Relaxed structures: Hf3ZrO8

In Hf3ZrO8, one Hf atom in 6 (site 1 of 2) was replaced by V or Y. All runs used one cell of 24 atoms, in which the atoms and the lattice relaxed.

V substituting for Hf (site 1 of 2) in Hf3ZrO8 (Pmm2), 1 in 6, spin-polarized, relaxed in LDA (Quantum ESPRESSO):
24
Lattice="-3.4122 0.119 -5.1321 3.4122 0.119 -5.1321 0 -7.3108 0.1628" pbc="T T T"
Hf 0.026 0.079 -10.181
O -0.11 -5.348 -9.202
O 0.135 -1.687 -9.118
Hf 1.706 -1.619 -7.526
O 0.271 -5.12 -6.74
O -0.18 -1.557 -6.561
O -1.706 -3.713 -6.111
O 1.706 -0.061 -6.078
O 1.706 -3.028 -5.958
O -1.706 -6.719 -5.914
Zr 0.019 -3.676 -5.044
Zr 3.393 -3.676 -5.044
Hf -0.026 -0.04 -5.049
O 0.11 -5.467 -4.07
O -0.135 -1.806 -3.986
O 1.706 -0.016 -3.555
O -1.706 -3.718 -3.472
O 1.706 -3.636 -3.529
O -1.706 -7.168 -3.345
V -1.706 -5.393 -2.735
Hf 1.706 -1.834 -2.673
Hf 1.706 -5.447 -2.448
O -0.271 -5.239 -1.608
O 0.18 -1.676 -1.429

Y substituting for Hf (site 1 of 2) in Hf3ZrO8 (Pmm2), 1 in 6, spin-polarized, relaxed in LDA (Quantum ESPRESSO):
24
Lattice="-3.5798 0.0025 -5.084 3.5798 0.0025 -5.084 0 -7.1639 0.0034" pbc="T T T"
O -0.031 -5.374 -9.082
O -0.112 -1.778 -9.14
Y 1.79 -5.372 -7.598
Hf 1.79 -1.788 -7.616
O 0.022 -1.775 -6.611
O -0.124 -5.389 -6.459
O -1.79 -3.475 -6.171
O -1.79 -0.115 -6.151
O 1.79 -3.549 -6.128
O 1.79 -0.024 -6.104
Hf -3.566 -7.15 -5.081
Hf -0.014 -7.15 -5.081
Zr -3.566 -3.588 -5.079
Zr -0.014 -3.588 -5.079
O 0.112 -1.781 -4.056
O 0.031 -5.377 -3.998
O -1.79 -3.47 -3.679
O -1.79 -0.11 -3.687
O 1.79 -7.131 -3.573
O 1.79 -3.606 -3.584
Hf 1.79 -5.361 -2.551
Hf 1.79 -1.786 -2.565
O -0.022 -1.777 -1.527
O 0.124 -5.391 -1.375
